Relaxed structures: TaNbC2

In TaNbC2, every C atom was replaced by B, P or Ge. Each began in the structure of TaNbC2, and the atoms and the lattice relaxed within its symmetry.

TaNbC2 (R-3m), relaxed in PBE (VASP):
{"group": "R-3m", "cell": {"a": 3.168, "c": 15.535}, "sites": [["C", "6c", 0, 0, 0.2511], ["Nb", "3b", 0, 0, 0.5], ["Ta", "3a", 0, 0, 0]]}

TaNbC2 (R-3m), relaxed in r2SCAN (VASP):
{"group": "R-3m", "cell": {"a": 3.172, "c": 15.561}, "sites": [["C", "6c", 0, 0, 0.2523], ["Nb", "3b", 0, 0, 0.5], ["Ta", "3a", 0, 0, 0]]}

TaNbP2 (R-3m), unstable to distortion according to a learned potential, relaxed in PBE (VASP):
{"group": "R-3m", "cell": {"a": 3.58, "c": 17.586}, "sites": [["Nb", "3b", 0, 0, 0.5], ["P", "6c", 0, 0, 0.2507], ["Ta", "3a", 0, 0, 0]]}

TaNbGe2 (R-3m), unstable to distortion according to a learned potential, relaxed in PBEsol (Quantum ESPRESSO):
{"group": "R-3m", "cell": {"a": 3.675, "c": 17.997}, "sites": [["Ge", "6c", 0, 0, 0.2504], ["Nb", "3b", 0, 0, 0.5], ["Ta", "3a", 0, 0, 0]]}

TaNbGe2 (R-3m), unstable to distortion according to a learned potential, relaxed in r2SCAN (VASP):
{"group": "R-3m", "cell": {"a": 3.712, "c": 18.171}, "sites": [["Ge", "6c", 0, 0, 0.2508], ["Nb", "3b", 0, 0, 0.5], ["Ta", "3a", 0, 0, 0]]}

TaNbGe2 (R-3m), unstable to distortion according to a learned potential, relaxed in LDA (SIESTA):
{"group": "R-3m", "cell": {"a": 3.661, "c": 17.91}, "sites": [["Ge", "6c", 0, 0, 0.2505], ["Nb", "3b", 0, 0, 0.5], ["Ta", "3a", 0, 0, 0]]}

TaNbB2 (R-3m), held on the lattice of TaNbC2, relaxed in PBE (VASP):
{"group": "R-3m", "cell": {"a": 3.168, "c": 15.534}, "sites": [["B", "6c", 0, 0, 0.2499], ["Nb", "3b", 0, 0, 0.5], ["Ta", "3a", 0, 0, 0]]}
